Relaxed structures: WMoN2

Biaxial strain was applied to WMoN2 in the (010) plane. Positive strain is tensile. Indices refer to the conventional cell of the ordered crystal (Pmm2). On the hexagonal axes of the simpler crystal in which Mo and W aren't told apart, (010) is of the type {0001}. The atoms and the rest of the lattice relaxed, so that the only stress is the imposed one.

WMoN2 (Pmm2), relaxed in revTPSS (VASP):
{"group": "Pmm2", "cell": {"a": 2.847, "b": 2.878, "c": 4.945}, "sites": [["Mo", "1b", 0, 0.5, 0.0054], ["N", "1a", 0, 0, 0.6615], ["N", "1c", 0.5, 0, 0.1714], ["W", "1d", 0.5, 0.5, 0.4951]]}

WMoN2 (Pmm2), -1% biaxial strain in the (010) plane, relaxed in LDA (Quantum ESPRESSO):
{"group": "Pmm2", "cell": {"a": 2.801, "b": 2.852, "c": 4.86}, "sites": [["Mo", "1b", 0, 0.5, 0.0044], ["N", "1a", 0, 0, 0.6633], ["N", "1c", 0.5, 0, 0.1696], ["W", "1d", 0.5, 0.5, 0.496]]}

WMoN2 (Pmm2), -0.5% biaxial strain in the (010) plane, relaxed in LDA (Quantum ESPRESSO):
{"group": "Pmm2", "cell": {"a": 2.815, "b": 2.842, "c": 4.885}, "sites": [["Mo", "1b", 0, 0.5, 0.0045], ["N", "1a", 0, 0, 0.6632], ["N", "1c", 0.5, 0, 0.1697], ["W", "1d", 0.5, 0.5, 0.496]]}

WMoN2 (Pmm2), -0.5% biaxial strain in the (010) plane, relaxed in PBE (CP2K):
{"group": "Pmm2", "cell": {"a": 2.853, "b": 2.885, "c": 4.954}, "sites": [["Mo", "1b", 0, 0.5, 0.0058], ["N", "1a", 0, 0, 0.6592], ["N", "1c", 0.5, 0, 0.1735], ["W", "1d", 0.5, 0.5, 0.4948]]}

WMoN2 (Pmm2), +0.5% biaxial strain in the (010) plane, relaxed in LDA (Quantum ESPRESSO):
{"group": "Pmm2", "cell": {"a": 2.822, "b": 2.843, "c": 4.934}, "sites": [["Mo", "1c", 0.5, 0, 0.9956], ["N", "1a", 0, 0, 0.3371], ["N", "1b", 0, 0.5, 0.8299], ["W", "1d", 0.5, 0.5, 0.504]]}

WMoN2 (Pmm2), +0.5% biaxial strain in the (010) plane, relaxed in PBE (CP2K):
{"group": "Pmm2", "cell": {"a": 2.865, "b": 2.882, "c": 5.004}, "sites": [["Mo", "1c", 0.5, 0, 0.9945], ["N", "1a", 0, 0, 0.3412], ["N", "1b", 0, 0.5, 0.826], ["W", "1d", 0.5, 0.5, 0.505]]}

WMoN2 (Pmm2), +1% biaxial strain in the (010) plane, relaxed in LDA (Quantum ESPRESSO):
{"group": "Pmm2", "cell": {"a": 2.812, "b": 2.857, "c": 4.959}, "sites": [["Mo", "1c", 0.5, 0, 0.9956], ["N", "1a", 0, 0, 0.3373], ["N", "1b", 0, 0.5, 0.8298], ["W", "1d", 0.5, 0.5, 0.504]]}

WMoN2 (Pmm2), +1% biaxial strain in the (010) plane, relaxed in revTPSS (VASP):
{"group": "Pmm2", "cell": {"a": 2.856, "b": 2.875, "c": 4.994}, "sites": [["Mo", "1c", 0.5, 0, 0.9948], ["N", "1a", 0, 0, 0.3389], ["N", "1b", 0, 0.5, 0.8283], ["W", "1d", 0.5, 0.5, 0.5047]]}

WMoN2 (Pmm2), +1% biaxial strain in the (010) plane, other dimensions held, relaxed in LDA (Quantum ESPRESSO):
{"group": "Pmm2", "cell": {"a": 2.832, "b": 2.857, "c": 4.959}, "sites": [["Mo", "1c", 0.5, 0, 0.9952], ["N", "1a", 0, 0, 0.3374], ["N", "1b", 0, 0.5, 0.8297], ["W", "1d", 0.5, 0.5, 0.5044]]}

WMoN2 (Pmm2), +1% biaxial strain in the (010) plane, other dimensions held, relaxed in PBE (CP2K):
{"group": "Pmm2", "cell": {"a": 2.875, "b": 2.896, "c": 5.029}, "sites": [["Mo", "1c", 0.5, 0, 0.9936], ["N", "1a", 0, 0, 0.3415], ["N", "1b", 0, 0.5, 0.8259], ["W", "1d", 0.5, 0.5, 0.5057]]}
